Computed properties of YReIr2Si2 (Cmmm)

YReIr2Si2 was derived from YReRu2Si2 (Cmmm; itself made from YRu3Si2 by substitution) by replacing Ru by Ir.

How was it computed?
PBE: plane-wave DFT (VASP), gave the structure
PET-OMat-S: machine-learned potential, relaxed for itself
SCAN: meta-GGA DFT (GPAW), at the PBE geometry

Computing times, on virtual CPUs of a shared server
Method | k-points | One run
PBE (VASP) | 8×8×10 | not given
SCAN (GPAW) | 8×8×10 | 5.1 min on 4 CPUs
PET-OMat-S | n/a | under 1 s on 1 CPU
One run is the wall time to compute the 6-atom cell from scratch, at fixed geometry with those k-points, plus any analysis of its bands, orbitals and charges, which differs between methods.

A machine-learned potential finds that this structure, once disturbed, distorts and gains at least 25 meV per atom. The density of states is a broadened average over interpolated bands, and can be 20% or more from the value at the Fermi level itself.

What does the calculation predict?
Property | PBE | PET-OMat-S | SCAN
Formation energy (eV/atom) | −0.658 | −0.660 | n/a
Volume per atom (Å³) | 16.59 | 16.60 | n/a
Bulk modulus (GPa) | n/a | 202 | n/a
Density of states at E_F (states/eV per atom) | 0.76 | n/a | 0.68

It has no band gap in PBE, and the states at the Fermi level are mainly Re d and Ir d.

What is known of its stability?
At 0 K, PET-OMat-S finds it unstable, with imaginary vibration in a supercell of 48 atoms (down to 71i cm⁻¹).

Where are the atoms?
The crystal is orthorhombic (Cmmm). Its primitive cell in JSON:
{"lattice_angstrom": [[2.7619, 0.0, 4.8314], [2.7619, 0.0, -4.8314], [0.0, 3.7295, 0.0]], "species": ["Si", "Si", "Y", "Ir", "Ir", "Re"], "fractional": [[0.6679, 0.3321, 0.0], [0.3321, 0.6679, 0.0], [0.0, 0.0, 0.0], [0.5, 0.0, 0.5], [0.0, 0.5, 0.5], [0.5, 0.5, 0.5]]}